Tetragonal Li5PTe from first principles

Li5PTe was modelled from Li5PS (P4/mmm) by replacing S by Te.

VASP relaxed the cell in HSE06, with PBE PAW potentials (Li_sv, P, Te_GW), a 520 eV cutoff, Gaussian smearing of 0.02 eV, 25% exact exchange screened at 0.2 1/Å, and energies, forces and stresses corrected to twice the k-points along each axis by r2SCAN's change. That geometry also served for RPA@r2SCAN (VASP). A copy was also relaxed with r2SCAN (VASP).

Computing times, on virtual CPUs of a shared AMD EPYC server
Method | k-points | One run
HSE06 (VASP) | 6×6×4 | not given
r2SCAN (VASP) | 6×6×4 | not given
MS2 (GPAW) | 6×6×4 | 2.7 min on 2 CPUs
r2SCAN0 (VASP) | 4×4×2 | not given
RPA@r2SCAN (VASP) | n/a | not given
One run is the wall time to compute the 7-atom cell from scratch, at fixed geometry with those k-points, plus any analysis of its bands, orbitals and charges, which differs between methods. Semilocal runs correct the energies, forces and stresses of HSE06 (VASP) for a coarse k-mesh, and a single run's time leaves them out. The RPA's time for a cell covers about twenty starts of its program, on the primitive cell and several k-meshes, which count as one run.

Spin-orbit coupling is left out of the properties listed below, though the crystal holds Te. The formation energy's elemental references include orthorhombic P. The RPA's numerical error is about 5 meV per atom in a crystal with a clear gap and 15 in one without, or at times three times that, so it doesn't resolve smaller differences.

The crystal is tetragonal, P4/mmm (No. 123), with a = 4.279 Å, c = 6.457 Å. Its sites are Li 1a (0, 0, 0), 4i (0, 1/2, 0.244); P 1c (1/2, 1/2, 0); Te 1b (0, 0, 1/2).

At 0 K, PBEsol in the program VASP finds no imaginary vibration at the zone centre.

Method | Band gap (eV) | Formation energy (eV/atom) | Volume per atom (Å³) | Harmonic-mean electron mass (m_e)
HSE06 | 1.76 | −0.858 | 16.89 | 0.400
r2SCAN | 1.55 | −0.900 | 17.08 | 0.431
RPA@r2SCAN | n/a | −0.889 | n/a | n/a

In HSE06 the gap is indirect; the valence edge is mainly P p and Te p; the conduction edge is mainly Li s, Te s and Li p. r2SCAN0 typically makes a semiconductor's gap 0.7 eV too wide. The hybrid r2SCAN0 in the program VASP disagrees on the band gap, giving 2.67 eV. Local-orbital PBEsol+D3(BJ) in the program PySCF disagrees on the band gap, giving 0.80 eV.